Relaxed structures: MgIrZn2O6

In MgIrZn2O6 at 5 GPa, every Ir atom was replaced by Co or Rh. Each began in the structure of MgIrZn2O6, and the atoms and the lattice relaxed at 5 GPa within its symmetry.

MgCoZn2O6 (R3), at 5 GPa, spin-polarized, relaxed in r2SCAN (VASP):
{"group": "R3", "cell": {"a": 4.992, "c": 13.18}, "sites": [["Co", "3a", 0, 0, 0.4947], ["Mg", "3a", 0, 0, 0.0033], ["O", "9b", 0.0055, 0.3736, 0.2325], ["O", "9b", 0.0481, 0.6739, 0.0723], ["Zn", "3a", 0, 0, 0.2858], ["Zn", "3a", 0, 0, 0.7926]]}

MgCoZn2O6 (R3), at 5 GPa, spin-polarized, relaxed in PBEsol (VASP):
{"group": "R3", "cell": {"a": 4.992, "c": 13.15}, "sites": [["Co", "3a", 0, 0, 0.4946], ["Mg", "3a", 0, 0, 0.0038], ["O", "9b", 0.0062, 0.3749, 0.2326], ["O", "9b", 0.0488, 0.6728, 0.0724], ["Zn", "3a", 0, 0, 0.2848], ["Zn", "3a", 0, 0, 0.7925]]}

MgRhZn2O6 (R3), at 5 GPa, relaxed in r2SCAN (VASP):
{"group": "R3", "cell": {"a": 5.093, "c": 13.392}, "sites": [["Mg", "3a", 0, 0, 0.0007], ["O", "9b", 0.0341, 0.3373, 0.5693], ["O", "9b", 0.0413, 0.6799, 0.0722], ["Rh", "3a", 0, 0, 0.4942], ["Zn", "3a", 0, 0, 0.2835], ["Zn", "3a", 0, 0, 0.7878]]}

MgRhZn2O6 (R3), at 5 GPa, relaxed in PBEsol (VASP):
{"group": "R3", "cell": {"a": 5.095, "c": 13.337}, "sites": [["Mg", "3a", 0, 0, 0.9991], ["O", "9b", 0.0023, 0.3673, 0.7639], ["O", "9b", 0.0126, 0.7085, 0.5941], ["Rh", "3a", 0, 0, 0.5057], ["Zn", "3a", 0, 0, 0.2127], ["Zn", "3a", 0, 0, 0.7177]]}
